Relaxed structures: Lu2BiO2

Hydrostatic pressure was applied to Lu2BiO2. The atoms and the lattice relaxed at each pressure.

Lu2BiO2 (I4/mmm), at 4 GPa, relaxed in r2SCAN (VASP):
{"group": "I4/mmm", "cell": {"a": 3.754, "c": 12.952}, "sites": [["Bi", "2a", 0, 0, 0], ["Lu", "4e", 0, 0, 0.3341], ["O", "4d", 0, 0.5, 0.25]]}

Lu2BiO2 (I4/mmm), at 4 GPa, relaxed in PBEsol (VASP):
{"group": "I4/mmm", "cell": {"a": 3.726, "c": 12.824}, "sites": [["Bi", "2a", 0, 0, 0], ["Lu", "4e", 0, 0, 0.3347], ["O", "4d", 0, 0.5, 0.25]]}

Lu2BiO2 (I4/mmm), at 8 GPa, relaxed in r2SCAN (VASP):
{"group": "I4/mmm", "cell": {"a": 3.715, "c": 12.722}, "sites": [["Bi", "2a", 0, 0, 0], ["Lu", "4e", 0, 0, 0.3359], ["O", "4d", 0, 0.5, 0.25]]}

Lu2BiO2 (I4/mmm), at 8 GPa, relaxed in PBEsol (VASP):
{"group": "I4/mmm", "cell": {"a": 3.687, "c": 12.593}, "sites": [["Bi", "2a", 0, 0, 0], ["Lu", "4e", 0, 0, 0.3366], ["O", "4d", 0, 0.5, 0.25]]}

Lu2BiO2 (I4/mmm), at 16 GPa, relaxed in r2SCAN (VASP):
{"group": "I4/mmm", "cell": {"a": 3.652, "c": 12.375}, "sites": [["Bi", "2a", 0, 0, 0], ["Lu", "4e", 0, 0, 0.3389], ["O", "4d", 0, 0.5, 0.25]]}

Lu2BiO2 (I4/mmm), at 16 GPa, relaxed in PBEsol (VASP):
{"group": "I4/mmm", "cell": {"a": 3.624, "c": 12.229}, "sites": [["Bi", "2a", 0, 0, 0], ["Lu", "4e", 0, 0, 0.3398], ["O", "4d", 0, 0.5, 0.25]]}
